Computed properties of MgCd3Hg2Te6 (C2)

The starting structure is that of CdTe (F-43m), with 1/6 of the Cd replaced by Mg and 1/3 of the Cd replaced by Hg in one ordered arrangement.

Method
HSE06: hybrid DFT (VASP), gave the structure
r2SCAN: meta-GGA DFT (VASP), relaxed for itself
PET-OMat-S: machine-learned potential, relaxed for itself

Computing times, on virtual CPUs of a shared AMD EPYC server
Method | k-points | One run
HSE06 (VASP) | 2×2×2 | not given
r2SCAN (VASP) | 4×4×4 | not given
TM (VASP) | 4×4×4 | not given
GLLB-SC (GPAW) | 4×4×4 | 2.8 min on 4 CPUs
r2SCAN0 (VASP) | 2×2×2 | not given
PET-OMat-S | n/a | under 1 s on 1 CPU
One run is the wall time to compute the 12-atom cell from scratch, at fixed geometry with those k-points, plus any analysis of its bands, orbitals and charges, which differs between methods. Semilocal runs correct the energies, forces and stresses of HSE06 (VASP) for a coarse k-mesh, and a single run's time leaves them out.

Spin-orbit coupling is left out of the properties listed below, though the crystal holds Hg and Te. The HSE06 k-mesh is coarse, which can put its gap about 0.1 eV off.

Structure
The crystal is monoclinic (C2). Its primitive cell in extended XYZ format, in Å:
12
Lattice="3.2686 -9.84 -0.0001 3.2686 9.84 -0.0001 -0.0002 0 6.546" pbc="T T T"
Mg 3.269 0 3.273
Cd 3.269 3.269 0
Cd 3.269 -3.266 0
Cd 3.269 -6.567 3.273
Te 1.636 -4.921 4.914
Te 4.884 -1.618 4.89
Te 1.655 1.619 4.889
Te 4.901 -4.921 1.632
Te 1.653 -1.618 1.656
Te 4.882 1.619 1.657
Hg 3.269 9.839 0
Hg 3.269 6.566 3.273

Properties
Property | Method and value
Band gap (eV) | HSE06 gives 1.24, r2SCAN gives 0.87
Formation energy (eV/atom) | HSE06 gives −0.554, r2SCAN gives −0.516, PET-OMat-S gives −0.426
Volume per atom (Å³) | HSE06 gives 35.09, r2SCAN gives 35.12, PET-OMat-S gives 36.22
Bulk modulus (GPa) | PET-OMat-S gives 34

In HSE06 the gap is direct; the valence edge is mainly Te p; the conduction edge is mainly Te s, Hg s and Cd s. r2SCAN0 typically makes a semiconductor's gap 0.7 eV too wide. The hybrid r2SCAN0 in the program VASP disagrees on the band gap, giving 2.03 eV. OptB86b-vdW in the program VASP disagrees on the band gap, giving 0.37 eV.

Stability
At 0 K, PET-OMat-S finds no imaginary vibration in a supercell of 24 atoms.